Relaxed structures: La3NbO7

Biaxial strain was applied to La3NbO7 in the (001) plane. Positive strain is tensile. The atoms and the rest of the lattice relaxed, so that the only stress is the imposed one.

La3NbO7 (Cmcm), +1% biaxial strain in the (001) plane, relaxed in PBE (GPAW):
{"group": "Cmcm", "cell": {"a": 11.313, "b": 7.71, "c": 7.777}, "sites": [["La", "4a", 0, 0, 0], ["La", "8g", 0.2271, 0.2951, 0.75], ["Nb", "4b", 0, 0.5, 0], ["O", "4c", 0, 0.44, 0.75], ["O", "8g", 0.1309, 0.0228, 0.75], ["O", "16h", 0.124, 0.316, 0.0315]]}

La3NbO7 (Cmcm), +2% biaxial strain in the (001) plane, relaxed in PBE (GPAW):
{"group": "Cmcm", "cell": {"a": 11.425, "b": 7.786, "c": 7.732}, "sites": [["La", "4a", 0, 0, 0], ["La", "8g", 0.2279, 0.2935, 0.25], ["Nb", "4b", 0, 0.5, 0], ["O", "4c", 0, 0.4405, 0.25], ["O", "8g", 0.1313, 0.0224, 0.25], ["O", "16h", 0.1236, 0.3174, 0.5313]]}

La3NbO7 (Cmcm), +3% biaxial strain in the (001) plane, relaxed in PBE (GPAW):
{"group": "Cmcm", "cell": {"a": 11.537, "b": 7.863, "c": 7.691}, "sites": [["La", "4a", 0, 0, 0], ["La", "8g", 0.2288, 0.2917, 0.25], ["Nb", "4b", 0, 0.5, 0], ["O", "4c", 0, 0.4414, 0.25], ["O", "8g", 0.1316, 0.0219, 0.25], ["O", "16h", 0.1234, 0.3186, 0.5308]]}
